Relaxed structures: Ca2AlF8

The outermost plane of Ca on both faces of a (100) film of Ca2AlF8 was replaced by Mg, Sr or Ba. The film has 33 atoms in its cell. They relaxed, at the in-plane lattice that an earlier step gave it.

A (100) film of Ca2AlF8, about 13 Å thick (on the ordered crystal's own axes), relaxed in PBEsol:
33
Lattice="4.4928 0 0 0 7.0448 0 0 0 24.7035" pbc="T T F"
Ca 2.796 0 6.805
F 2.407 2.204 6.845
F 0.294 3.522 6.814
F 2.407 4.84 6.845
F 0.538 0 7.086
Al 1.714 3.522 7.883
F 2.896 0 8.903
F 0.97 2.264 9.017
F 3.127 3.522 8.974
F 0.97 4.781 9.017
Ca 0.642 0 9.492
Ca 4.464 3.522 10.852
F 4.097 1.266 11.23
F 4.097 5.778 11.23
F 1.934 0 11.358
F 2.201 3.522 11.557
Al 3.407 0 12.352
F 0.121 3.522 13.147
F 0.388 0 13.346
F 2.718 1.266 13.473
F 2.718 5.778 13.473
Ca 2.351 3.522 13.852
Ca 1.68 0 15.212
F 1.352 2.264 15.687
F 3.687 3.522 15.729
F 1.352 4.781 15.687
F 3.918 0 15.8
Al 0.608 3.522 16.82
F 1.784 0 17.618
Ca 4.018 0 17.899
F 4.407 2.204 17.859
F 2.027 3.522 17.89
F 4.407 4.84 17.859

A (100) film of Ca2AlF8, about 13 Å thick (on the ordered crystal's own axes), relaxed in r2SCAN:
33
Lattice="4.4928 0 0 0 7.0448 0 0 0 24.7035" pbc="T T F"
Ca 2.798 0 6.781
F 2.404 2.213 6.849
F 0.29 3.522 6.821
F 2.404 4.832 6.849
F 0.54 0 7.07
Al 1.71 3.522 7.884
F 2.895 0 8.898
F 0.968 2.266 9.006
F 3.12 3.522 8.969
F 0.968 4.779 9.006
Ca 0.641 0 9.489
Ca 4.46 3.522 10.844
F 4.092 1.263 11.236
F 4.092 5.781 11.236
F 1.936 0 11.364
F 2.195 3.522 11.548
Al 3.407 0 12.352
F 0.127 3.522 13.155
F 0.386 0 13.34
F 2.723 1.263 13.468
F 2.723 5.781 13.468
Ca 2.354 3.522 13.86
Ca 1.681 0 15.214
F 1.354 2.266 15.697
F 3.695 3.522 15.735
F 1.354 4.779 15.697
F 3.919 0 15.806
Al 0.612 3.522 16.82
F 1.781 0 17.634
Ca 4.016 0 17.922
F 4.411 2.213 17.854
F 2.032 3.522 17.882
F 4.411 4.832 17.854

A (100) film of Ca2AlF8, about 13 Å thick (on the ordered crystal's own axes), with Mg for the outermost Ca, relaxed in PBEsol:
33
Lattice="4.4928 0 0 0 7.0448 0 0 0 24.0943" pbc="T T F"
F 0.49 3.522 6.421
F 2.504 2.016 6.642
F 2.504 5.029 6.642
F 0.345 0 6.838
Mg 2.835 0 6.758
Al 1.812 3.522 7.563
F 2.823 0 8.627
F 3.204 3.522 8.645
F 1.017 2.277 8.709
F 1.017 4.767 8.709
Ca 0.602 0 9.195
Ca 4.488 3.522 10.549
F 4.084 1.267 10.917
F 4.084 5.778 10.917
F 1.922 0 11.067
F 2.217 3.522 11.256
Al 3.407 0 12.047
F 0.105 3.522 12.838
F 0.4 0 13.027
F 2.73 1.267 13.177
F 2.73 5.778 13.177
Ca 2.326 3.522 13.545
Ca 1.719 0 14.899
F 1.304 2.277 15.386
F 3.61 3.522 15.45
F 1.304 4.767 15.386
F 3.991 0 15.467
Al 0.51 3.522 16.531
F 1.977 0 17.256
Mg 3.979 0 17.336
F 4.31 2.016 17.452
F 4.31 5.029 17.452
F 1.831 3.522 17.674

A (100) film of Ca2AlF8, about 13 Å thick (on the ordered crystal's own axes), with Mg for the outermost Ca, relaxed in r2SCAN:
33
Lattice="4.4928 0 0 0 7.0448 0 0 0 24.0943" pbc="T T F"
F 0.486 3.522 6.437
F 2.505 2.021 6.648
F 2.505 5.024 6.648
Mg 2.837 0 6.75
F 0.344 0 6.823
Al 1.815 3.522 7.563
F 2.823 0 8.614
F 3.203 3.522 8.638
F 1.022 2.28 8.701
F 1.022 4.765 8.701
Ca 0.6 0 9.192
Ca 4.486 3.522 10.542
F 4.077 1.264 10.922
F 4.077 5.781 10.922
F 1.922 0 11.074
F 2.214 3.522 11.249
Al 3.407 0 12.047
F 0.107 3.522 12.846
F 0.399 0 13.02
F 2.737 1.264 13.173
F 2.737 5.781 13.173
Ca 2.328 3.522 13.552
Ca 1.721 0 14.902
F 1.3 2.28 15.393
F 1.3 4.765 15.393
F 3.991 0 15.481
F 3.612 3.522 15.456
Al 0.506 3.522 16.531
F 1.978 0 17.271
Mg 3.978 0 17.345
F 4.309 2.021 17.446
F 4.309 5.024 17.446
F 1.835 3.522 17.657

A (100) film of Ca2AlF8, about 13 Å thick (on the ordered crystal's own axes), with Sr for the outermost Ca, relaxed in PBEsol:
33
Lattice="4.4928 0 0 0 7.0448 0 0 0 24.0943" pbc="T T F"
Sr 2.875 0 6.333
F 2.267 2.259 6.455
F 2.267 4.786 6.455
F 0.145 3.522 6.569
F 0.612 0 6.853
Al 1.629 3.522 7.571
F 2.929 0 8.599
F 3.094 3.522 8.612
F 0.945 2.264 8.723
F 0.945 4.78 8.723
Ca 0.671 0 9.196
Ca 4.442 3.522 10.543
F 4.099 1.269 10.931
F 4.099 5.776 10.931
F 1.937 0 11.056
F 2.197 3.522 11.243
Al 3.407 0 12.047
F 0.125 3.522 12.851
F 0.385 0 13.039
F 2.715 1.269 13.163
F 2.715 5.776 13.163
Ca 2.372 3.522 13.552
Ca 1.651 0 14.898
F 1.377 2.264 15.371
F 1.377 4.78 15.371
F 3.885 0 15.496
F 3.72 3.522 15.483
Al 0.693 3.522 16.524
F 1.71 0 17.241
F 2.177 3.522 17.525
F 0.055 2.259 17.639
F 0.055 4.786 17.639
Sr 3.94 0 17.762

A (100) film of Ca2AlF8, about 13 Å thick (on the ordered crystal's own axes), with Sr for the outermost Ca, relaxed in r2SCAN:
33
Lattice="4.4928 0 0 0 7.0448 0 0 0 24.0943" pbc="T T F"
Sr 2.872 0 6.306
F 2.241 2.265 6.452
F 2.241 4.779 6.452
F 0.119 3.522 6.591
F 0.61 0 6.85
Al 1.616 3.522 7.569
F 2.925 0 8.597
F 3.09 3.522 8.591
F 0.946 2.267 8.719
F 0.946 4.778 8.719
Ca 0.668 0 9.197
Ca 4.438 3.522 10.535
F 4.091 1.266 10.936
F 4.091 5.779 10.936
F 1.936 0 11.065
F 2.191 3.522 11.232
Al 3.407 0 12.047
F 0.13 3.522 12.862
F 0.385 0 13.029
F 2.723 1.266 13.158
F 2.723 5.779 13.158
Ca 2.376 3.522 13.56
Ca 1.654 0 14.897
F 1.375 2.267 15.376
F 1.375 4.778 15.376
F 3.89 0 15.497
F 3.724 3.522 15.503
Al 0.705 3.522 16.525
F 1.712 0 17.244
F 2.203 3.522 17.503
F 0.081 2.265 17.642
F 0.081 4.779 17.642
Sr 3.942 0 17.789

A (100) film of Ca2AlF8, about 13 Å thick (on the ordered crystal's own axes), with Ba for the outermost Ca, relaxed in PBEsol:
33
Lattice="4.4928 0 0 0 7.0448 0 0 0 24.0943" pbc="T T F"
Ba 2.862 0 6.137
F 1.883 2.281 6.291
F 1.883 4.764 6.291
F 4.282 3.522 6.708
F 0.593 0 6.972
Al 1.412 3.522 7.501
F 2.998 3.522 8.393
F 2.907 0 8.569
F 0.884 2.277 8.731
F 0.884 4.768 8.731
Ca 0.655 0 9.224
Ca 4.45 3.522 10.57
F 4.101 1.273 10.938
F 4.101 5.772 10.938
F 1.944 0 11.05
F 2.217 3.522 11.215
Al 3.407 0 12.047
F 0.105 3.522 12.879
F 0.377 0 13.044
F 2.713 1.273 13.156
F 2.713 5.772 13.156
Ca 2.365 3.522 13.524
Ca 1.667 0 14.871
F 1.437 2.277 15.363
F 1.437 4.768 15.363
F 3.907 0 15.525
F 3.816 3.522 15.701
Al 0.91 3.522 16.594
F 1.729 0 17.122
F 2.532 3.522 17.386
F 0.439 2.281 17.803
F 0.439 4.764 17.803
Ba 3.953 0 17.957

A (100) film of Ca2AlF8, about 13 Å thick (on the ordered crystal's own axes), with Ba for the outermost Ca, relaxed in r2SCAN:
33
Lattice="4.4928 0 0 0 7.0448 0 0 0 24.0943" pbc="T T F"
Ba 2.891 0 6.104
F 1.876 2.287 6.294
F 1.876 4.758 6.294
F 4.276 3.522 6.704
F 0.618 0 6.971
Al 1.407 3.522 7.496
F 2.992 3.522 8.389
F 2.92 0 8.572
F 0.88 2.28 8.715
F 0.88 4.765 8.715
Ca 0.665 0 9.226
Ca 4.445 3.522 10.56
F 4.1 1.27 10.945
F 4.1 5.775 10.945
F 1.949 0 11.056
F 2.211 3.522 11.203
Al 3.407 0 12.047
F 0.111 3.522 12.892
F 0.372 0 13.039
F 2.715 1.27 13.15
F 2.715 5.775 13.15
Ca 2.37 3.522 13.534
Ca 1.657 0 14.868
F 1.441 2.28 15.38
F 1.441 4.765 15.38
F 3.895 0 15.523
F 3.822 3.522 15.706
Al 0.915 3.522 16.599
F 1.704 0 17.123
F 2.538 3.522 17.391
F 0.446 2.287 17.8
F 0.446 4.758 17.8
Ba 3.924 0 17.991
